Orthorhombic ZrPtPdZn from first principles

ZrPtPdZn was derived from HfPtNiZn (F-43m) by replacing Hf by Zr, then replacing Ni by Pd.

Method
Structure relaxed by r2SCAN in our DFT code. Also run on that structure: RPA@r2SCAN (VASP). Relaxed separately: the hybrid HSE06 (our DFT code).

Computing times, on virtual CPUs of a shared AMD EPYC server
Method | k-points | One run
r2SCAN (our DFT code) | 10×10×10 | 1.7 min on 1 CPU
TPSS (VASP) | 10×10×10 | not given
MS-B86bl (VASP) | 10×10×10 | not given
HSE06 (our DFT code) | 8×8×8 | 97 s on 4 CPUs
HSEsol (our DFT code) | 8×8×8 | 46 s on 4 CPUs
RPA@r2SCAN (VASP) | n/a | not given
One run is the wall time to compute the 4-atom cell from scratch, at fixed geometry with those k-points, plus any analysis of its bands, orbitals and charges, which differs between methods. The RPA's time for a cell covers about twenty starts of its program, on the primitive cell and several k-meshes, which count as one run.

To within 0.02 Å, the relaxed crystal has the higher symmetry F-43m. A machine-learned potential finds that this structure, once disturbed, distorts and gains at least 13 meV per atom. In a test of crystals so near a higher symmetry, about one in twenty had stopped over 1 meV per atom short of its minimum. The RPA's numerical error is about 5 meV per atom in a crystal with a clear gap and 15 in one without, or at times three times that, so it doesn't resolve smaller differences. HSE06 tends to make a metal's bands too wide and its moments too large, so a GGA is often nearer to measurement. The density of states is a broadened average over interpolated bands, and can be 20% or more from the value at the Fermi level itself.

Structure
The crystal is orthorhombic (Imm2). Its primitive cell in JSON:
{"lattice_angstrom": [[-2.2637, 1.3075, 3.6954], [0.0, -2.6124, 3.6945], [2.2637, 1.3075, 3.6954]], "species": ["Pd", "Zn", "Zr", "Pt"], "fractional": [[0.2502, 0.2498, 0.2502], [0.5, 0.5, 0.5], [0.0, 0.0, 0.0], [0.7498, 0.7502, 0.7498]]}

Properties
Property | Method and value
Formation energy (eV/atom) | r2SCAN gives −0.822, HSE06 gives −0.916, RPA@r2SCAN gives −0.812
Volume per atom (Å³) | r2SCAN gives 16.39, HSE06 gives 16.44
Bulk modulus (GPa) | HSE06 gives 166
Density of states at E_F (states/eV per atom) | r2SCAN gives 0.55, HSE06 gives 0.47
Highest phonon at Γ (cm⁻¹) | r2SCAN gives 188, HSE06 gives 188

It has no band gap in r2SCAN. It has none in HSE06 or HSEsol either.

Stability
At 0 K, r2SCAN finds no imaginary vibration at the zone centre, though PBEsol in our DFT code finds almost no stiffness against one strain.